TlNaBa2I6 (P4/mmm)

TlNaBa2I6 was modelled from CsKPb2I6 (P4/mmm; itself made from CsPbI3 by substitution) by replacing Cs by Tl, then replacing K by Na, then replacing Pb by Ba.

VASP relaxed the cell in PBEsol, with PBE PAW potentials (Na_pv, I, Ba_sv, Tl_d), a 450 eV cutoff, Gaussian smearing of 0.02 eV. That geometry also served for the hybrid HSE06@PBE (GPAW). A copy was also relaxed with the machine-learned potential PET-MAD-S 1.6.

Computing times, on virtual CPUs of a shared Intel Xeon (Granite Rapids) server
Method | k-points | One run
PBEsol (VASP) | 4×4×2 | not given
r2SCAN (our DFT code) | 4×4×2 | 2.3 min on 2 CPUs
HSE06@PBE (GPAW) | 2×2×1 | not given
PET-MAD-S 1.6 | n/a | under 1 s on 1 CPU
One run is the wall time to compute the 10-atom cell from scratch, at fixed geometry with those k-points, plus any analysis of its bands, orbitals and charges, which differs between methods.

A machine-learned potential finds that this structure, once disturbed, distorts and gains at least 193 meV per atom. The HSE06@PBE k-mesh misses a band edge, which was reached by a step of 0.25 eV along the PBEsol bands. Spin-orbit coupling is left out of the properties listed below, though the crystal holds I and Tl. The formation energy's elemental references include the I2 molecule.

Band gap (eV): PBEsol gives 2.41, HSE06@PBE gives 3.20
Formation energy (eV/atom): PBEsol gives −1.335, PET-MAD-S 1.6 gives −1.554
Volume per atom (Å³): PBEsol gives 57.83, PET-MAD-S 1.6 gives 59.24
Harmonic-mean electron mass (m_e): PBEsol gives 0.623

In PBEsol the gap is indirect; the valence edge is mainly I p; the conduction edge is mainly Tl p and Na s.

At 0 K, PBEsol in our DFT code finds it unstable, with imaginary vibration at the zone centre (down to 74i cm⁻¹).

{"space_group": "P4/mmm (No. 123)", "abc_angstrom": [6.611, 6.611, 13.231], "angles": [90, 90, 90], "sites": [["Na", "1c", 0.5, 0.5, 0], ["I", "1a", 0, 0, 0], ["I", "4i", 0, 0.5, 0.2595], ["I", "1b", 0, 0, 0.5], ["Tl", "1d", 0.5, 0.5, 0.5], ["Ba", "2g", 0, 0, 0.2513]]}